Relaxed structures: Ag10Au2In3Bi

In Ag10Au2In3Bi, every Bi atom was replaced by Al, Ga or Sn. Each began in the structure of Ag10Au2In3Bi, and the atoms and the lattice relaxed within its symmetry.

Ag10Au2AlIn3 (Pmmm), relaxed in PBEsol (VASP):
{"group": "Pmmm", "cell": {"a": 5.773, "b": 5.795, "c": 8.311}, "sites": [["Ag", "8A", 0.2465, 0.2533, 0.2453], ["Ag", "1a", 0, 0, 0], ["Ag", "1h", 0.5, 0.5, 0.5], ["Al", "1e", 0, 0.5, 0], ["Au", "1c", 0, 0, 0.5], ["Au", "1f", 0.5, 0.5, 0], ["In", "1b", 0.5, 0, 0], ["In", "1d", 0.5, 0, 0.5], ["In", "1g", 0, 0.5, 0.5]]}

Ag10Au2In3Ga (Pmmm), relaxed in PBEsol (VASP):
{"group": "Pmmm", "cell": {"a": 5.782, "b": 5.792, "c": 8.327}, "sites": [["Ag", "8A", 0.2474, 0.2525, 0.2461], ["Ag", "1a", 0, 0, 0], ["Ag", "1h", 0.5, 0.5, 0.5], ["Au", "1c", 0, 0, 0.5], ["Au", "1f", 0.5, 0.5, 0], ["Ga", "1e", 0, 0.5, 0], ["In", "1b", 0.5, 0, 0], ["In", "1d", 0.5, 0, 0.5], ["In", "1g", 0, 0.5, 0.5]]}

Ag10Au2In3Sn (Pmmm), relaxed in PBEsol (VASP):
{"group": "Pmmm", "cell": {"a": 5.808, "b": 5.842, "c": 8.424}, "sites": [["Ag", "8A", 0.2492, 0.251, 0.2508], ["Ag", "1a", 0, 0, 0], ["Ag", "1h", 0.5, 0.5, 0.5], ["Au", "1c", 0, 0, 0.5], ["Au", "1f", 0.5, 0.5, 0], ["In", "1d", 0.5, 0, 0.5], ["In", "1e", 0, 0.5, 0], ["In", "1g", 0, 0.5, 0.5], ["Sn", "1b", 0.5, 0, 0]]}

Ag10Au2In3Ga (Pmmm), held on the lattice of Ag10Au2In3Bi, relaxed in r2SCAN (VASP):
{"group": "Pmmm", "cell": {"a": 5.924, "b": 5.964, "c": 8.578}, "sites": [["Ag", "8A", 0.2525, 0.2473, 0.2459], ["Ag", "1a", 0, 0, 0], ["Ag", "1h", 0.5, 0.5, 0.5], ["Au", "1c", 0, 0, 0.5], ["Au", "1f", 0.5, 0.5, 0], ["Ga", "1b", 0.5, 0, 0], ["In", "1d", 0.5, 0, 0.5], ["In", "1e", 0, 0.5, 0], ["In", "1g", 0, 0.5, 0.5]]}

Ag10Au2In3Ga (Pmmm), held on the lattice of Ag10Au2In3Bi, relaxed in PBEsol (VASP):
{"group": "Pmmm", "cell": {"a": 5.879, "b": 5.909, "c": 8.409}, "sites": [["Ag", "8A", 0.2526, 0.2472, 0.246], ["Ag", "1a", 0, 0, 0], ["Ag", "1h", 0.5, 0.5, 0.5], ["Au", "1c", 0, 0, 0.5], ["Au", "1f", 0.5, 0.5, 0], ["Ga", "1b", 0.5, 0, 0], ["In", "1d", 0.5, 0, 0.5], ["In", "1e", 0, 0.5, 0], ["In", "1g", 0, 0.5, 0.5]]}
